Relaxed structures: AgCuS

In AgCuS, one Ag atom in 8 was replaced by Zn or Cd. All runs used one cell of 24 atoms, in which the atoms and the lattice relaxed.

Zn substituting for Ag in AgCuS (Pnma), 1 in 8, relaxed in PBE (VASP):
24
Lattice="-0.1618 3.9885 6.6345 -0.1618 -3.9885 6.6345 8.6451 0 -0.1989" pbc="T T T"
S 2.329 0.997 2.467
Zn 8.524 0.997 2.58
S 6.14 -1.104 3.742
Ag 8.494 -1.09 4.429
Cu 6.615 0.997 4.468
Cu 1.763 0.997 4.708
Cu 1.963 -2.991 5.014
Cu 6.532 -2.991 5.048
Ag 4.279 -1.456 5.366
S 1.936 -0.925 5.914
S 1.936 2.919 5.914
S 6.261 0.997 6.838
S 6.833 -2.991 7.332
Ag 4.352 -2.991 7.948
Ag 4.04 0.997 7.953
Cu 6.186 -0.894 8.062
Ag 8.366 0.997 8.105
Cu 6.186 2.888 8.062
Cu 1.945 -0.951 8.191
Cu 1.945 2.946 8.191
S 1.934 0.997 9.306
S 5.978 -0.891 10.377
Ag 8.332 -0.905 11.064
Ag 4.117 -0.538 12

Cd substituting for Ag in AgCuS (Pnma), 1 in 8, relaxed in PBE (VASP):
24
Lattice="-0.0433 3.9754 6.7039 -0.0433 -3.9754 6.7039 8.7616 0 -0.057" pbc="T T T"
S 2.613 0.994 2.609
Cd 8.707 0.994 2.735
S 6.364 -1.059 3.894
Ag 8.655 -1.052 4.85
Cu 6.693 0.994 4.795
Cu 1.999 0.994 4.874
Cu 2.005 -2.982 5.04
Cu 6.628 -2.982 5.121
Ag 4.303 -1.448 5.177
S 2.061 -0.951 6.05
S 2.061 2.939 6.05
S 6.452 0.994 7.125
S 6.989 -2.982 7.378
Ag 4.551 -2.982 7.869
Ag 8.64 0.994 8.245
Cu 2.195 -0.989 8.339
Cu 6.48 -0.936 8.292
Ag 4.271 0.994 8.283
Cu 6.48 2.924 8.292
Cu 2.195 2.977 8.339
S 2.042 0.994 9.409
S 6.321 -0.929 10.598
Ag 8.612 -0.936 11.553
Ag 4.26 -0.54 11.88
